Relaxed structures: Ga4PAs3

In Ga4PAs3, every P atom was replaced by N or Sb. Each began in the structure of Ga4PAs3, and the atoms and the lattice relaxed within its symmetry.

Ga4PAs3 (P-43m), relaxed in PBEsol (VASP):
{"group": "P-43m", "cell": {"a": 5.606}, "sites": [["As", "3d", 0, 0, 0.5], ["Ga", "4e", 0.2547, 0.2547, 0.7453], ["P", "1b", 0.5, 0.5, 0.5]]}

Ga4PAs3 (P-43m), relaxed in LDA (ABINIT):
{"group": "P-43m", "cell": {"a": 5.547}, "sites": [["As", "3d", 0, 0, 0.5], ["Ga", "4e", 0.2545, 0.2545, 0.7455], ["P", "1b", 0.5, 0.5, 0.5]]}

Ga4PAs3 (P-43m), relaxed in r2SCAN (GPAW):
{"group": "P-43m", "cell": {"a": 5.628}, "sites": [["As", "3d", 0, 0, 0.5], ["Ga", "4e", 0.254, 0.254, 0.746], ["P", "1b", 0.5, 0.5, 0.5]]}

Ga4PAs3 (P-43m), relaxed in vdW-DF2 (SIESTA):
{"group": "P-43m", "cell": {"a": 5.881}, "sites": [["As", "3d", 0, 0, 0.5], ["Ga", "4e", 0.2546, 0.2546, 0.7454], ["P", "1b", 0.5, 0.5, 0.5]]}

Ga4NAs3 (P-43m), relaxed in PBEsol (VASP):
{"group": "P-43m", "cell": {"a": 5.371}, "sites": [["As", "3d", 0, 0, 0.5], ["Ga", "4e", 0.2783, 0.2783, 0.7217], ["N", "1b", 0.5, 0.5, 0.5]]}

Ga4NAs3 (P-43m), relaxed in vdW-DF2 (SIESTA):
{"group": "P-43m", "cell": {"a": 5.655}, "sites": [["As", "3d", 0, 0, 0.5], ["Ga", "4e", 0.2761, 0.2761, 0.7239], ["N", "1b", 0.5, 0.5, 0.5]]}

Ga4SbAs3 (P-43m), relaxed in LDA (ABINIT):
{"group": "P-43m", "cell": {"a": 5.717}, "sites": [["As", "3d", 0, 0, 0.5], ["Ga", "4e", 0.2416, 0.2416, 0.7584], ["Sb", "1b", 0.5, 0.5, 0.5]]}

Ga4SbAs3 (P-43m), relaxed in r2SCAN (GPAW):
{"group": "P-43m", "cell": {"a": 5.793}, "sites": [["As", "3d", 0, 0, 0.5], ["Ga", "4e", 0.2421, 0.2421, 0.7579], ["Sb", "1b", 0.5, 0.5, 0.5]]}

Ga4SbAs3 (P-43m), relaxed in vdW-DF2 (SIESTA):
{"group": "P-43m", "cell": {"a": 6.093}, "sites": [["As", "3d", 0, 0, 0.5], ["Ga", "4e", 0.2424, 0.2424, 0.7576], ["Sb", "1b", 0.5, 0.5, 0.5]]}
